Relaxed structures: K3ScCl6

In K3ScCl6, a fraction x of the K atoms was replaced by Rb. Every composition used one cell of 10 atoms with 3 of these sites, and the atoms and the lattice relaxed.

RbK2ScCl6 (R-3), relaxed in PBEsol (our DFT code):
{"group": "R-3", "cell": {"a": 7.779, "c": 17.952}, "sites": [["Cl", "18f", 0.0236, 0.2704, 0.5806], ["K", "6c", 0, 0, 0.2803], ["Rb", "3a", 0, 0, 0], ["Sc", "3b", 0, 0, 0.5]]}

RbK2ScCl6 (R-3), relaxed in LDA (CP2K):
{"group": "R-3", "cell": {"a": 7.666, "c": 17.238}, "sites": [["Cl", "18f", 0.0227, 0.2709, 0.5828], ["K", "6c", 0, 0, 0.2754], ["Rb", "3a", 0, 0, 0], ["Sc", "3b", 0, 0, 0.5]]}

KRb2ScCl6 (R-3), relaxed in PBEsol (our DFT code):
{"group": "R-3", "cell": {"a": 7.727, "c": 17.751}, "sites": [["Cl", "18f", 0.0452, 0.4427, 0.2471], ["K", "3a", 0, 0, 0], ["Rb", "6c", 0, 0, 0.2629], ["Sc", "3b", 0, 0, 0.5]]}

KRb2ScCl6 (R-3), relaxed in r2SCAN (our DFT code):
{"group": "R-3", "cell": {"a": 7.781, "c": 17.875}, "sites": [["Cl", "18f", 0.0433, 0.4456, 0.2469], ["K", "3a", 0, 0, 0], ["Rb", "6c", 0, 0, 0.2592], ["Sc", "3b", 0, 0, 0.5]]}

Rb3ScCl6 (R-3), relaxed in PBEsol (our DFT code):
{"group": "R-3", "cell": {"a": 7.892, "c": 17.965}, "sites": [["Cl", "18f", 0.0454, 0.2761, 0.58], ["Rb", "3a", 0, 0, 0], ["Rb", "6c", 0, 0, 0.2691], ["Sc", "3b", 0, 0, 0.5]]}

Rb3ScCl6 (R-3), relaxed in r2SCAN (our DFT code):
{"group": "R-3", "cell": {"a": 7.971, "c": 18.029}, "sites": [["Cl", "18f", 0.0482, 0.2767, 0.58], ["Rb", "3a", 0, 0, 0], ["Rb", "6c", 0, 0, 0.2656], ["Sc", "3b", 0, 0, 0.5]]}

Rb3ScCl6 (R-3), relaxed in LDA (CP2K):
{"group": "R-3", "cell": {"a": 7.781, "c": 17.189}, "sites": [["Cl", "18f", 0.0448, 0.2768, 0.5823], ["Rb", "3a", 0, 0, 0], ["Rb", "6c", 0, 0, 0.2623], ["Sc", "3b", 0, 0, 0.5]]}
